Crystal record: NiAu2Sn2 (P-6m2)

NiAu2Sn2 was built from PdCu2Sn2 (P3m1; itself made from Pd2AuSn2 by substitution) by replacing Pd by Ni, then replacing Cu by Au.

Structure relaxed by r2SCAN in our DFT code. Relaxed separately: the hybrid HSE06 (our DFT code) and PBEsol (our DFT code).

Computing times, on virtual CPUs of a shared AMD EPYC server
Method | k-points | One run
r2SCAN (our DFT code) | 10×10×8 | 66 s on 1 CPU
r2SCAN (GPAW) | 10×10×8 | not given
PBEsol (our DFT code) | 10×10×8 | 46 s on 1 CPU
MS2 (VASP) | 10×10×8 | not given
r2SCAN-L (VASP) | 10×10×8 | not given
HSE06 (our DFT code) | 8×8×7 | 61 s on 6 CPUs
HSE12 (our DFT code) | 8×8×7 | 67 s on 6 CPUs
RPA@r2SCAN (VASP) | n/a | not given
PBEsol+DMFT (w2dynamics) | 14×14×10 | not given
One run is the wall time to compute the 5-atom cell from scratch, at fixed geometry with those k-points, plus any analysis of its bands, orbitals and charges, which differs between methods. The RPA's time for a cell covers about twenty starts of its program, on the primitive cell and several k-meshes, which count as one run. DMFT's k-points and times are for primitive cells, which can have fewer atoms, and one run covers its bands and all the iterations of its loop.

The properties listed below are for a state with no moment on Ni. HSE06 tends to make a metal's bands too wide and its moments too large, so a GGA is often nearer to measurement. The density of states is a broadened average over interpolated bands, and can be 20% or more from the value at the Fermi level itself.

The crystal is hexagonal (P-6m2). Its primitive cell in extended XYZ format, in Å:
5
Lattice="3.8795 0 -2.2398 -3.8795 0 -2.2398 0 5.512 0" pbc="T T T"
Au 1.293 2.741 -2.24
Au 1.293 0.015 -2.24
Ni 0 4.134 0
Sn 0 1.378 0
Sn -1.293 4.134 -2.24

Property | r2SCAN | HSE06 | PBEsol
Formation energy (eV/atom) | −0.064 | −0.129 | −0.158
Volume per atom (Å³) | 19.16 | 19.07 | 18.82
Bulk modulus (GPa) | n/a | 109 | 116
Density of states at E_F (states/eV per atom) | 0.34 | 0.26 | 0.36
Shear modulus (GPa) | n/a | n/a | 29
Debye temperature from elasticity (K) | n/a | n/a | 195

It has no band gap in r2SCAN. It has none in HSE06 or HSE12 either. Dynamical mean-field theory (PBEsol+DMFT in w2dynamics; U = 8.5 eV and J = 0.93 eV on Ni d) describes the paramagnet at 600 K. Such results depend on U and J. The paramagnet is a Fermi liquid. It has a mass enhancement of 1.1 and no large unscreened d moment.

At 0 K, r2SCAN finds no imaginary vibration at the zone centre, though the machine-learned potential PET-OMat-S finds a vibration that is very soft or unstable. The RPA's numerical error is about 5 meV per atom in a crystal with a clear gap and 15 in one without, or at times three times that, so it doesn't resolve smaller differences. Its formation energies count from magnetic elements whose own energies can be 0.1 to 0.2 eV per atom off. In RPA@r2SCAN (VASP), at the r2SCAN geometry, this crystal's formation energy from the elements is −0.114 eV/atom.